Relaxed structures: Al3PAs2

In Al3PAs2, one Al atom in 18 (site 2 of 6) was replaced by Be, Ti or Sn. All runs used one cell of 36 atoms, in which the atoms and the lattice relaxed.

Be substituting for Al (site 2 of 6) in Al3PAs2 (P3m1), 1 in 18, relaxed in LDA (VASP):
{"group": "P31m", "cell": {"a": 6.791, "c": 19.23}, "sites": [["Al", "1a", 0, 0, 0.6664], ["Al", "2b", "1/3", "2/3", 0.1688], ["Al", "2b", "1/3", "2/3", 0.6665], ["Al", "3c", 0, 0.3315, 0.3326], ["Al", "3c", 0, 0.3336, 0.828], ["Al", "3c", 0, 0.6662, 0.5049], ["Al", "3c", 0, 0.6733, 0.9996], ["As", "1a", 0, 0, 0.0499], ["As", "2b", "1/3", "2/3", 0.0416], ["As", "3c", 0, 0.3116, 0.2065], ["As", "3c", 0, 0.6652, 0.3782], ["As", "3c", 0, 0.6674, 0.8723], ["Be", "1a", 0, 0, 0.1666], ["P", "1a", 0, 0, 0.5435], ["P", "2b", "1/3", "2/3", 0.5439], ["P", "3c", 0, 0.3334, 0.7053]]}

Ti substituting for Al (site 2 of 6) in Al3PAs2 (P3m1), 1 in 18, spin-polarized, relaxed in LDA (VASP):
{"group": "P31m", "cell": {"a": 6.831, "c": 19.385}, "sites": [["Al", "1a", 0, 0, 0.6665], ["Al", "2b", "1/3", "2/3", 0.167], ["Al", "2b", "1/3", "2/3", 0.6667], ["Al", "3c", 0, 0.3327, 0.8264], ["Al", "3c", 0, 0.3342, 0.3377], ["Al", "3c", 0, 0.664, 0.9956], ["Al", "3c", 0, 0.6667, 0.5069], ["As", "1a", 0, 0, 0.0366], ["As", "2b", "1/3", "2/3", 0.0405], ["As", "3c", 0, 0.3323, 0.2115], ["As", "3c", 0, 0.6656, 0.8697], ["As", "3c", 0, 0.6673, 0.3808], ["P", "1a", 0, 0, 0.5448], ["P", "2b", "1/3", "2/3", 0.5449], ["P", "3c", 0, 0.3331, 0.7047], ["Ti", "1a", 0, 0, 0.1639]]}

Sn substituting for Al (site 2 of 6) in Al3PAs2 (P3m1), 1 in 18, relaxed in LDA (VASP):
{"group": "P31m", "cell": {"a": 6.856, "c": 19.424}, "sites": [["Al", "1a", 0, 0, 0.6668], ["Al", "2b", "1/3", "2/3", 0.1648], ["Al", "2b", "1/3", "2/3", 0.6668], ["Al", "3c", 0, 0.3328, 0.8253], ["Al", "3c", 0, 0.3354, 0.3403], ["Al", "3c", 0, 0.6613, 0.9935], ["Al", "3c", 0, 0.6673, 0.5085], ["As", "1a", 0, 0, 0.0307], ["As", "2b", "1/3", "2/3", 0.0393], ["As", "3c", 0, 0.3557, 0.2141], ["As", "3c", 0, 0.6656, 0.8685], ["As", "3c", 0, 0.6682, 0.382], ["P", "1a", 0, 0, 0.5454], ["P", "2b", "1/3", "2/3", 0.5451], ["P", "3c", 0, 0.3332, 0.7041], ["Sn", "1a", 0, 0, 0.1661]]}
